Relaxed structures: TaWCN

In TaWCN, every W atom was replaced by Ti, Nb or Mo. Each began in the structure of TaWCN, and the atoms and the lattice relaxed within its symmetry.

TaWCN (Pmm2), relaxed in LDA (GPAW):
{"group": "Pmm2", "cell": {"a": 2.823, "b": 2.898, "c": 5.013}, "sites": [["C", "1b", 0, 0.5, 0.6634], ["N", "1a", 0, 0, 0.1687], ["Ta", "1d", 0.5, 0.5, 0.0008], ["W", "1c", 0.5, 0, 0.5005]]}

TaWCN (Pmm2), relaxed in r2SCAN-L (VASP):
{"group": "Pmm2", "cell": {"a": 2.869, "b": 2.943, "c": 5.089}, "sites": [["C", "1b", 0, 0.5, 0.6642], ["N", "1a", 0, 0, 0.1677], ["Ta", "1d", 0.5, 0.5, 0.9999], ["W", "1c", 0.5, 0, 0.5016]]}

TaWCN (Pmm2), relaxed in r2SCAN+SOC (our DFT code):
{"group": "Pmm2", "cell": {"a": 2.854, "b": 2.93, "c": 5.07}, "sites": [["C", "1b", 0, 0.5, 0.664], ["N", "1a", 0, 0, 0.168], ["Ta", "1d", 0.5, 0.5, 0.9999], ["W", "1c", 0.5, 0, 0.5014]]}

TaTiCN (Pmm2), relaxed in PBEsol (our DFT code):
{"group": "Pmm2", "cell": {"a": 2.783, "b": 2.957, "c": 5.125}, "sites": [["C", "1b", 0, 0.5, 0.6672], ["N", "1a", 0, 0, 0.1648], ["Ta", "1d", 0.5, 0.5, 0.9939], ["Ti", "1c", 0.5, 0, 0.5074]]}

TaTiCN (Pmm2), relaxed in LDA (GPAW):
{"group": "Pmm2", "cell": {"a": 2.763, "b": 2.936, "c": 5.083}, "sites": [["C", "1b", 0, 0.5, 0.6677], ["N", "1a", 0, 0, 0.1644], ["Ta", "1d", 0.5, 0.5, 0.9948], ["Ti", "1c", 0.5, 0, 0.5064]]}

TaTiCN (Pmm2), relaxed in r2SCAN-L (VASP):
{"group": "Pmm2", "cell": {"a": 2.804, "b": 2.981, "c": 5.185}, "sites": [["C", "1b", 0, 0.5, 0.6661], ["N", "1a", 0, 0, 0.1654], ["Ta", "1d", 0.5, 0.5, 0.9912], ["Ti", "1c", 0.5, 0, 0.5106]]}

TaNbCN (Pmm2), relaxed in LDA (GPAW):
{"group": "Pmm2", "cell": {"a": 2.829, "b": 2.954, "c": 5.114}, "sites": [["C", "1b", 0, 0.5, 0.6714], ["N", "1a", 0, 0, 0.1618], ["Nb", "1c", 0.5, 0, 0.5016], ["Ta", "1d", 0.5, 0.5, 0.9986]]}

TaNbCN (Pmm2), relaxed in r2SCAN-L (VASP):
{"group": "Pmm2", "cell": {"a": 2.875, "b": 3.004, "c": 5.204}, "sites": [["C", "1b", 0, 0.5, 0.6721], ["N", "1a", 0, 0, 0.1609], ["Nb", "1c", 0.5, 0, 0.5031], ["Ta", "1d", 0.5, 0.5, 0.9972]]}

TaMoCN (Pmm2), relaxed in PBEsol (our DFT code):
{"group": "Pmm2", "cell": {"a": 2.832, "b": 2.922, "c": 5.037}, "sites": [["C", "1b", 0, 0.5, 0.6652], ["Mo", "1c", 0.5, 0, 0.5016], ["N", "1a", 0, 0, 0.1653], ["Ta", "1d", 0.5, 0.5, 0.0013]]}

TaMoCN (Pmm2), relaxed in LDA (GPAW):
{"group": "Pmm2", "cell": {"a": 2.811, "b": 2.902, "c": 5.001}, "sites": [["C", "1b", 0, 0.5, 0.665], ["Mo", "1c", 0.5, 0, 0.5012], ["N", "1a", 0, 0, 0.1656], ["Ta", "1d", 0.5, 0.5, 0.0016]]}

TaMoCN (Pmm2), relaxed in r2SCAN-L (VASP):
{"group": "Pmm2", "cell": {"a": 2.857, "b": 2.947, "c": 5.084}, "sites": [["C", "1b", 0, 0.5, 0.6663], ["Mo", "1c", 0.5, 0, 0.5025], ["N", "1a", 0, 0, 0.164], ["Ta", "1d", 0.5, 0.5, 0.0005]]}

TaMoCN (Pmm2), relaxed in r2SCAN+SOC (our DFT code):
{"group": "Pmm2", "cell": {"a": 2.844, "b": 2.935, "c": 5.069}, "sites": [["C", "1b", 0, 0.5, 0.6665], ["Mo", "1c", 0.5, 0, 0.5023], ["N", "1a", 0, 0, 0.1639], ["Ta", "1d", 0.5, 0.5, 0.0006]]}

TaNbCN (Pmm2), held on the lattice of TaWCN, relaxed in r2SCAN (our DFT code):
{"group": "Pmm2", "cell": {"a": 2.855, "b": 2.932, "c": 5.07}, "sites": [["C", "1b", 0, 0.5, 0.6718], ["N", "1a", 0, 0, 0.1611], ["Nb", "1c", 0.5, 0, 0.5024], ["Ta", "1d", 0.5, 0.5, 0.9981]]}

TaNbCN (Pmm2), held on the lattice of TaWCN, relaxed in PBEsol (our DFT code):
{"group": "Pmm2", "cell": {"a": 2.844, "b": 2.918, "c": 5.048}, "sites": [["C", "1b", 0, 0.5, 0.6712], ["N", "1a", 0, 0, 0.1618], ["Nb", "1c", 0.5, 0, 0.5016], ["Ta", "1d", 0.5, 0.5, 0.9988]]}

TaNbCN (Pmm2), held on the lattice of TaWCN, relaxed in LDA (GPAW):
{"group": "Pmm2", "cell": {"a": 2.823, "b": 2.899, "c": 5.013}, "sites": [["C", "1b", 0, 0.5, 0.6707], ["N", "1a", 0, 0, 0.1624], ["Nb", "1c", 0.5, 0, 0.5011], ["Ta", "1d", 0.5, 0.5, 0.9991]]}

TaNbCN (Pmm2), held on the lattice of TaWCN, relaxed in r2SCAN-L (VASP):
{"group": "Pmm2", "cell": {"a": 2.869, "b": 2.943, "c": 5.089}, "sites": [["C", "1b", 0, 0.5, 0.6713], ["N", "1a", 0, 0, 0.1617], ["Nb", "1c", 0.5, 0, 0.5023], ["Ta", "1d", 0.5, 0.5, 0.998]]}
